Relaxed structures: TiGa

Films of TiGa with (001) faces were cut to different thicknesses. Each has the bulk's composition, and bare surfaces. The in-plane lattice was held at the bulk's, and all atoms relaxed.

TiGa (I41/amd), relaxed in r2SCAN:
{"group": "I4_1/amd", "origin": 2, "cell": {"a": 3.681, "c": 19.266}, "sites": [["Ga", "8e", 0, 0.25, 0.2068], ["Ti", "8e", 0, 0.25, 0.0703]]}

TiGa (I41/amd), relaxed in PBEsol:
{"group": "I4_1/amd", "origin": 2, "cell": {"a": 3.653, "c": 19.177}, "sites": [["Ga", "8e", 0, 0.25, 0.2066], ["Ti", "8e", 0, 0.25, 0.0705]]}

The (001) surface of TiGa (I41/amd), 4.8 Å film, relaxed in r2SCAN:
4
Lattice="3.6806 0 0 0 3.6806 0 0 0 15.704" pbc="T T F"
Ti 0 0 6.748
Ga 1.84 1.84 6.841
Ga 0 1.84 8.863
Ti 1.84 0 8.956

The (001) surface of TiGa (I41/amd), 4.8 Å film, relaxed in PBEsol:
4
Lattice="3.6531 0 0 0 3.6531 0 0 0 15.704" pbc="T T F"
Ti 0 0 6.763
Ga 1.827 1.827 6.838
Ti 1.827 0 8.941
Ga 0 1.827 8.866

The (001) surface of TiGa (I41/amd), 9.6 Å film, relaxed in r2SCAN:
8
Lattice="3.6806 0 0 0 3.6806 0 0 0 20.4985" pbc="T T F"
Ti 0 0 6.715
Ga 1.84 1.84 6.898
Ga 0 1.84 8.71
Ti 1.84 0 9.148
Ti 0 1.84 11.351
Ga 1.84 0 11.788
Ga 1.84 1.84 13.6
Ti 0 0 13.783

The (001) surface of TiGa (I41/amd), 9.6 Å film, relaxed in PBEsol:
8
Lattice="3.6531 0 0 0 3.6531 0 0 0 20.4985" pbc="T T F"
Ti 0 0 6.738
Ga 1.827 1.827 6.917
Ga 0 1.827 8.727
Ti 1.827 0 9.149
Ti 0 1.827 11.349
Ga 1.827 0 11.772
Ga 1.827 1.827 13.582
Ti 0 0 13.761

The (001) surface of TiGa (I41/amd), 14.4 Å film, relaxed in r2SCAN:
12
Lattice="3.6806 0 0 0 3.6806 0 0 0 25.293" pbc="T T F"
Ti 0 0 6.705
Ga 1.84 1.84 6.868
Ga 0 1.84 8.688
Ti 1.84 0 9.149
Ti 0 1.84 11.296
Ga 1.84 0 11.816
Ga 1.84 1.84 13.477
Ti 0 0 13.997
Ti 1.84 1.84 16.144
Ga 0 0 16.605
Ga 1.84 0 18.425
Ti 0 1.84 18.588

The (001) surface of TiGa (I41/amd), 14.4 Å film, relaxed in PBEsol:
12
Lattice="3.6531 0 0 0 3.6531 0 0 0 25.293" pbc="T T F"
Ti 0 0 6.739
Ga 1.827 1.827 6.9
Ga 0 1.827 8.715
Ti 1.827 0 9.167
Ti 0 1.827 11.303
Ga 1.827 0 11.814
Ga 1.827 1.827 13.479
Ti 0 0 13.99
Ti 1.827 1.827 16.126
Ga 0 0 16.578
Ga 1.827 0 18.393
Ti 0 1.827 18.554

The (001) surface of TiGa (I41/amd), 19.2 Å film, relaxed in r2SCAN:
16
Lattice="3.6806 0 0 0 3.6806 0 0 0 30.0874" pbc="T T F"
Ti 0 0 6.692
Ga 1.84 1.84 6.856
Ga 0 1.84 8.678
Ti 1.84 0 9.136
Ti 0 1.84 11.289
Ga 1.84 0 11.798
Ga 1.84 1.84 13.46
Ti 0 0 13.995
Ti 1.84 1.84 16.092
Ga 0 0 16.628
Ga 1.84 0 18.29
Ti 0 1.84 18.798
Ti 1.84 0 20.952
Ga 0 1.84 21.41
Ga 0 0 23.232
Ti 1.84 1.84 23.395

The (001) surface of TiGa (I41/amd), 19.2 Å film, relaxed in PBEsol:
16
Lattice="3.6531 0 0 0 3.6531 0 0 0 30.0874" pbc="T T F"
Ti 0 0 6.736
Ga 1.827 1.827 6.899
Ga 0 1.827 8.714
Ti 1.827 0 9.162
Ti 0 1.827 11.307
Ga 1.827 0 11.807
Ga 1.827 1.827 13.471
Ti 0 0 14.004
Ti 1.827 1.827 16.083
Ga 0 0 16.617
Ga 1.827 0 18.281
Ti 0 1.827 18.781
Ti 1.827 0 20.926
Ga 0 1.827 21.373
Ga 0 0 23.189
Ti 1.827 1.827 23.352
